Relaxed structures: Au5Sn

In Au5Sn, one Au atom in 20 (next to 10 Au and 2 Sn) was replaced by Li, Cu or In. All runs used one cell of 24 atoms, in which the atoms and the lattice relaxed.

Li substituting for Au (next to 10 Au and 2 Sn) in Au5Sn (R32), 1 in 20, relaxed in r2SCAN (doubtful: the k-mesh, or the interpolation on it, may be too coarse):
24
Lattice="5.1333 -2.9591 4.8642 0 5.8347 4.8124 -5.1333 -2.9591 4.8642" pbc="T T T"
Sn -2.556 -1.48 2.432
Sn 2.526 -1.48 2.432
Au 0.002 0.017 2.515
Li 0.939 1.438 4.838
Au -1.652 2.866 4.798
Au 0.842 4.321 4.804
Au -1.674 -2.96 4.886
Au -4.259 -1.547 4.853
Au 0.842 -1.446 4.873
Au -1.652 0.01 4.879
Au 3.381 0 4.865
Au 2.557 -1.528 7.242
Au 2.506 1.419 7.245
Au 0.002 2.859 7.162
Au -2.627 -1.503 7.296
Sn -0.022 -0.059 7.304
Au -2.576 1.445 7.299
Au -0.025 -2.982 7.355
Au 0.913 -1.521 9.703
Au -1.752 -0.084 9.676
Au 0.874 1.463 9.687
Au 3.46 2.876 9.654
Au -0.025 -0.061 12.05
Sn -0.022 -2.983 12.101

Li substituting for Au (next to 10 Au and 2 Sn) in Au5Sn (R32), 1 in 20, relaxed in PBEsol (doubtful: the k-mesh, or the interpolation on it, may be too coarse):
24
Lattice="5.0821 -2.9249 4.8097 0 5.794 4.7747 -5.0821 -2.9249 4.8097" pbc="T T T"
Sn -2.532 -1.462 2.405
Sn 2.508 -1.462 2.405
Au 0.004 0.016 2.49
Au -1.652 -2.926 4.826
Au -4.223 -1.522 4.807
Au 0.83 -1.442 4.819
Au -1.655 0.02 4.82
Au 3.347 0.013 4.809
Li 0.93 1.435 4.792
Au -1.655 2.849 4.764
Au 0.83 4.311 4.765
Au 0.004 2.853 7.094
Au -2.587 -1.477 7.203
Au 2.531 -1.495 7.155
Sn -0.02 -0.037 7.221
Au -2.551 1.439 7.239
Au 2.495 1.421 7.191
Au -0.019 -2.941 7.277
Au 0.898 -1.49 9.602
Au -1.735 -0.069 9.585
Au 0.86 1.466 9.587
Au 3.431 2.87 9.568
Au -0.019 -0.039 11.926
Sn -0.02 -2.944 11.983

Li substituting for Au (next to 10 Au and 2 Sn) in Au5Sn (R32), 1 in 20, relaxed in HSE06 (doubtful: the k-mesh, or the interpolation on it, may be too coarse):
24
Lattice="5.1542 -2.9548 4.8638 0 5.8066 4.7999 -5.1542 -2.9548 4.8638" pbc="T T T"
Sn 2.53 -1.477 2.432
Au 0.003 0.008 2.508
Li 0.954 1.426 4.832
Au -1.667 2.856 4.801
Au 0.852 4.309 4.792
Au -1.68 -2.953 4.877
Au -4.278 -1.535 4.855
Au 0.852 -1.457 4.872
Au -1.667 -0.004 4.863
Au 3.408 -0.013 4.854
Au 2.567 -1.527 7.242
Sn 5.125 -0.04 7.238
Au 2.524 1.403 7.243
Au 0.003 2.844 7.155
Sn 2.575 -4.432 7.296
Au -0.027 -2.979 7.34
Au -2.63 -1.506 7.284
Sn -0.029 -0.063 7.29
Au -2.588 1.424 7.286
Au 0.907 -1.529 9.696
Au -1.746 -0.09 9.673
Au 0.876 1.432 9.673
Au 3.474 2.85 9.651
Au -0.027 -0.079 12.051

Cu substituting for Au (next to 10 Au and 2 Sn) in Au5Sn (R32), 1 in 20, relaxed in r2SCAN (doubtful: the k-mesh, or the interpolation on it, may be too coarse):
24
Lattice="5.0987 -2.9564 4.864 0 5.8519 4.8264 -5.0987 -2.9564 4.864" pbc="T T T"
Sn -2.531 -1.478 2.432
Sn 2.545 -1.478 2.432
Au 0.013 0.019 2.532
Cu 0.909 1.448 4.845
Au -1.645 2.868 4.798
Au 0.846 4.339 4.824
Au -1.66 -2.944 4.877
Au -4.243 -1.532 4.857
Au 0.846 -1.443 4.866
Au -1.645 0.028 4.893
Au 3.336 0.017 4.864
Au 2.539 -1.527 7.242
Au 0.013 2.877 7.158
Au -2.606 -1.486 7.295
Sn -0.011 -0.025 7.285
Sn 5.088 -0.035 7.27
Au 2.493 1.425 7.259
Au -2.559 1.467 7.312
Au -0.021 -2.965 7.355
Au 0.884 -1.509 9.709
Au -1.762 -0.078 9.69
Au 0.855 1.471 9.698
Au 3.439 2.883 9.677
Au -0.021 -0.052 12.064

Cu substituting for Au (next to 10 Au and 2 Sn) in Au5Sn (R32), 1 in 20, relaxed in PBEsol (doubtful: the k-mesh, or the interpolation on it, may be too coarse):
24
Lattice="5.0509 -2.928 4.809 0 5.8138 4.7828 -5.0509 -2.928 4.809" pbc="T T T"
Sn -2.507 -1.464 2.404
Sn 2.526 -1.464 2.404
Sn -0.004 2.898 2.396
Au 0.019 0.02 2.507
Au -1.644 -2.918 4.815
Au -4.214 -1.507 4.809
Au 0.831 -1.45 4.81
Au -1.648 0.034 4.828
Au 3.299 0.028 4.809
Cu 0.896 1.443 4.796
Au -1.648 2.852 4.764
Au 0.831 4.336 4.782
Au 0.019 2.866 7.085
Au -2.562 -1.468 7.197
Au 2.519 -1.498 7.157
Sn -0.004 -0.012 7.195
Au 2.489 1.426 7.204
Au -2.532 1.456 7.244
Au -0.013 -2.934 7.274
Au 0.868 -1.485 9.605
Au -1.752 -0.07 9.592
Au 0.837 1.465 9.592
Au 3.407 2.876 9.586
Au -0.013 -0.036 11.935

Cu substituting for Au (next to 10 Au and 2 Sn) in Au5Sn (R32), 1 in 20, relaxed in HSE06 (doubtful: the k-mesh, or the interpolation on it, may be too coarse):
24
Lattice="5.1104 -2.9576 4.8594 0 5.8457 4.8167 -5.1104 -2.9576 4.8594" pbc="T T T"
Sn -2.542 -1.479 2.43
Sn 2.547 -1.479 2.43
Au 0.017 0.012 2.516
Cu 0.909 1.444 4.838
Au -1.659 2.87 4.807
Au 0.847 4.347 4.814
Au -1.671 -2.948 4.868
Au -4.258 -1.524 4.854
Au 0.847 -1.459 4.862
Au -1.659 0.018 4.869
Au 3.357 0.009 4.854
Au 2.548 -1.524 7.236
Au 0.017 2.876 7.16
Au -0.019 -2.968 7.338
Au -2.601 -1.488 7.278
Sn -0.014 -0.028 7.267
Sn 5.097 -0.041 7.269
Au 2.51 1.419 7.258
Au -2.563 1.455 7.299
Au 0.882 -1.513 9.697
Au -1.754 -0.079 9.682
Au 0.852 1.454 9.681
Au 3.439 2.878 9.667
Au -0.019 -0.059 12.057

In substituting for Au (next to 10 Au and 2 Sn) in Au5Sn (R32), 1 in 20, relaxed in r2SCAN (doubtful: the k-mesh, or the interpolation on it, may be too coarse):
24
Lattice="5.1751 -3.014 4.814 0 5.9717 4.7807 -5.1751 -3.014 4.814" pbc="T T T"
Sn -2.559 -1.507 2.407
Sn 2.549 -1.507 2.407
Au -0.015 0.001 2.425
Au 3.462 -2.982 4.779
Au 0.808 -1.565 4.848
Au -4.304 -1.543 4.783
Au -1.648 -0.006 4.84
In 0.918 1.479 4.797
Au -1.648 2.964 4.755
Au 2.613 -1.534 7.149
Au -2.663 -1.506 7.156
Au -0.015 2.957 7.17
Au -0.002 -3.044 7.281
Au 2.513 1.45 7.253
Au -2.562 1.478 7.259
Sn -0.052 -0.144 7.366
Au -1.766 -3.007 9.575
Au 1.052 -1.535 9.611
Au -1.766 -0.063 9.648
Au -4.367 1.509 9.561
Au 0.871 1.486 9.626
Au -1.713 2.925 9.63
Sn -0.052 -2.927 11.857
Au -0.002 -0.026 11.941

In substituting for Au (next to 10 Au and 2 Sn) in Au5Sn (R32), 1 in 20, relaxed in PBEsol (doubtful: the k-mesh, or the interpolation on it, may be too coarse):
24
Lattice="5.1266 -2.9813 4.7761 0 5.9058 4.7424 -5.1266 -2.9813 4.7761" pbc="T T T"
Sn -2.545 -1.491 2.388
Sn 2.535 -1.491 2.388
Au -0.013 -0.001 2.419
Au -1.669 2.927 4.732
Au 0.805 4.462 4.718
Au 3.436 -2.955 4.755
Au -4.273 -1.539 4.755
Au 0.805 -1.537 4.801
Au -1.669 -0.002 4.786
In 0.919 1.462 4.759
Au -2.612 -1.5 7.089
Au 2.579 -1.507 7.091
Au -0.013 2.925 7.1
Au 0.005 -3.009 7.22
Au 2.515 1.443 7.206
Au -2.547 1.45 7.204
Sn -0.046 -0.12 7.283
Au -1.73 -2.972 9.502
Au 0.998 -1.519 9.535
Au 0.854 1.482 9.539
Au -1.691 2.898 9.539
Au -1.73 -0.066 9.569
Sn -0.046 -2.918 11.787
Au 0.005 -0.029 11.851

In substituting for Au (next to 10 Au and 2 Sn) in Au5Sn (R32), 1 in 20, relaxed in HSE06 (doubtful: the k-mesh, or the interpolation on it, may be too coarse):
24
Lattice="5.1742 -3.0092 4.8146 0 5.9675 4.7847 -5.1742 -3.0092 4.8146" pbc="T T T"
Sn -2.564 -1.505 2.407
Sn 2.562 -1.505 2.407
Au -0.013 0.005 2.432
Au 3.46 -2.986 4.795
Au 0.818 -1.554 4.835
Au -4.311 -1.537 4.798
Au -1.673 -0.002 4.829
In 0.928 1.479 4.8
Au -1.673 2.961 4.771
Au 0.818 4.512 4.764
Au -2.639 -1.51 7.158
Au 2.6 -1.519 7.159
Au -0.013 2.953 7.167
Au 0.005 -3.039 7.266
Sn -0.05 -0.129 7.348
Au -2.574 1.468 7.255
Au 2.536 1.459 7.256
Au -1.749 -3.004 9.58
Au 1.005 -1.53 9.614
Au -1.749 -0.056 9.648
Au 0.863 1.486 9.616
Au -1.714 2.935 9.618
Sn -0.05 -2.931 11.881
Au 0.005 -0.021 11.963

In substituting for Au (next to 10 Au and 2 Sn) in Au5Sn (R32), 1 in 20, relaxed in HSE12s (doubtful: the k-mesh, or the interpolation on it, may be too coarse):
24
Lattice="5.1741 -3.0075 4.8163 0 5.9698 4.7898 -5.1741 -3.0075 4.8163" pbc="T T T"
Sn -2.565 -1.504 2.408
Sn 2.563 -1.504 2.408
Au -0.013 0.008 2.429
Au 3.457 -2.986 4.8
Au 0.822 -1.551 4.833
Au -4.311 -1.528 4.802
Au -1.672 -0.002 4.83
In 0.928 1.481 4.803
Au -1.672 2.964 4.776
Au 0.822 4.513 4.773
Au -2.636 -1.508 7.167
Au 2.597 -1.515 7.169
Au -0.013 2.955 7.177
Au 0.004 -3.037 7.26
Sn -0.05 -0.125 7.349
Au -2.577 1.47 7.253
Au 2.538 1.463 7.255
Au -1.747 -3.003 9.585
Au 0.996 -1.526 9.619
Au 0.863 1.483 9.621
Au -1.717 2.941 9.623
Au -1.747 -0.049 9.653
Sn -0.05 -2.928 11.89
Au 0.004 -0.016 11.979
